Relaxed structures: HfSn3Se8

In HfSn3Se8, one Se atom in 16 (next to 3 Sn) was replaced by N or P. All runs used one cell of 24 atoms, in which the atoms and the lattice relaxed.

HfSn3Se8 (R-3m), relaxed in PBEsol (VASP):
{"group": "R-3m", "cell": {"a": 7.658, "c": 18.48}, "sites": [["Hf", "3a", 0, 0, 0], ["Se", "6c", 0, 0, 0.2513], ["Se", "18h", 0.0015, 0.5008, 0.2527], ["Sn", "9d", 0, 0.5, 0.5]]}

HfSn3Se8 (R-3m), relaxed in r2SCAN+rVV10 (VASP):
{"group": "R-3m", "cell": {"a": 7.676, "c": 18.643}, "sites": [["Hf", "3a", 0, 0, 0], ["Se", "6c", 0, 0, 0.2499], ["Se", "18h", 0.0002, 0.5001, 0.7484], ["Sn", "9d", 0, 0.5, 0.5]]}

HfSn3Se8 (R-3m), relaxed in PBE (CP2K):
{"group": "R-3m", "cell": {"a": 7.874, "c": 18.793}, "sites": [["Hf", "3a", 0, 0, 0], ["Se", "6c", 0, 0, 0.2502], ["Se", "18h", 0.0048, 0.5024, 0.7471], ["Sn", "9d", 0, 0.5, 0.5]]}

N substituting for Se (next to 3 Sn) in HfSn3Se8 (R-3m), 1 in 16, relaxed in PBEsol (VASP):
{"group": "R3m", "cell": {"a": 7.426, "c": 37.687}, "sites": [["Hf", "3a", 0, 0, 0.5026], ["Hf", "3a", 0, 0, 0.9998], ["N", "3a", 0, 0, 0.6069], ["Se", "3a", 0, 0, 0.1261], ["Se", "3a", 0, 0, 0.3739], ["Se", "3a", 0, 0, 0.8807], ["Se", "9b", 0.0092, 0.5046, 0.3738], ["Se", "9b", 0.0159, 0.5079, 0.872], ["Se", "9b", 0.1698, 0.3396, 0.46], ["Se", "9b", 0.1735, 0.3469, 0.9613], ["Sn", "9b", 0.0239, 0.512, 0.2529], ["Sn", "9b", 0.1669, 0.3338, 0.0834]]}

N substituting for Se (next to 3 Sn) in HfSn3Se8 (R-3m), 1 in 16, relaxed in PBE (CP2K):
{"group": "R3m", "cell": {"a": 7.685, "c": 37.975}, "sites": [["Hf", "3a", 0, 0, 0.0005], ["Hf", "3a", 0, 0, 0.5017], ["N", "3a", 0, 0, 0.6063], ["Se", "3a", 0, 0, 0.1256], ["Se", "3a", 0, 0, 0.3746], ["Se", "3a", 0, 0, 0.8805], ["Se", "9b", 0.0025, 0.5013, 0.3737], ["Se", "9b", 0.0065, 0.5033, 0.8722], ["Se", "9b", 0.1667, 0.3334, 0.46], ["Se", "9b", 0.169, 0.3381, 0.9615], ["Sn", "9b", 0.0219, 0.5109, 0.2526], ["Sn", "9b", 0.1669, 0.3337, 0.0835]]}

P substituting for Se (next to 3 Sn) in HfSn3Se8 (R-3m), 1 in 16, relaxed in PBEsol (VASP):
{"group": "R3m", "cell": {"a": 7.608, "c": 37.006}, "sites": [["Hf", "3a", 0, 0, 0.002], ["Hf", "3a", 0, 0, 0.4994], ["P", "3a", 0, 0, 0.3764], ["Se", "3a", 0, 0, 0.1227], ["Se", "3a", 0, 0, 0.626], ["Se", "3a", 0, 0, 0.8738], ["Se", "9b", 0.0027, 0.5013, 0.8739], ["Se", "9b", 0.0079, 0.504, 0.3723], ["Se", "9b", 0.1673, 0.3346, 0.9599], ["Se", "9b", 0.1699, 0.3398, 0.4614], ["Sn", "9b", 0.167, 0.3339, 0.5835], ["Sn", "9b", 0.1711, 0.3422, 0.0823]]}

P substituting for Se (next to 3 Sn) in HfSn3Se8 (R-3m), 1 in 16, relaxed in r2SCAN+rVV10 (VASP):
{"group": "R3m", "cell": {"a": 7.649, "c": 37.225}, "sites": [["Hf", "3a", 0, 0, 0.5006], ["Hf", "3a", 0, 0, 0.9983], ["P", "3a", 0, 0, 0.6225], ["Se", "3a", 0, 0, 0.1255], ["Se", "3a", 0, 0, 0.3748], ["Se", "3a", 0, 0, 0.8775], ["Se", "9b", 0.0035, 0.5018, 0.8726], ["Se", "9b", 0.1669, 0.3338, 0.7073], ["Se", "9b", 0.167, 0.3339, 0.459], ["Se", "9b", 0.1689, 0.3377, 0.9604], ["Sn", "9b", 0.0005, 0.5002, 0.7499], ["Sn", "9b", 0.0074, 0.5037, 0.2511]]}

P substituting for Se (next to 3 Sn) in HfSn3Se8 (R-3m), 1 in 16, relaxed in PBE (CP2K):
{"group": "R3m", "cell": {"a": 7.845, "c": 37.565}, "sites": [["Hf", "3a", 0, 0, 0.5006], ["Hf", "3a", 0, 0, 0.9982], ["P", "3a", 0, 0, 0.6224], ["Se", "3a", 0, 0, 0.1256], ["Se", "3a", 0, 0, 0.3747], ["Se", "3a", 0, 0, 0.8774], ["Se", "9b", 0.0002, 0.5001, 0.6276], ["Se", "9b", 0.0043, 0.5021, 0.1262], ["Se", "9b", 0.1674, 0.3348, 0.2054], ["Se", "9b", 0.1694, 0.3389, 0.7068], ["Sn", "9b", 0.0005, 0.5003, 0.7499], ["Sn", "9b", 0.0074, 0.5037, 0.2511]]}
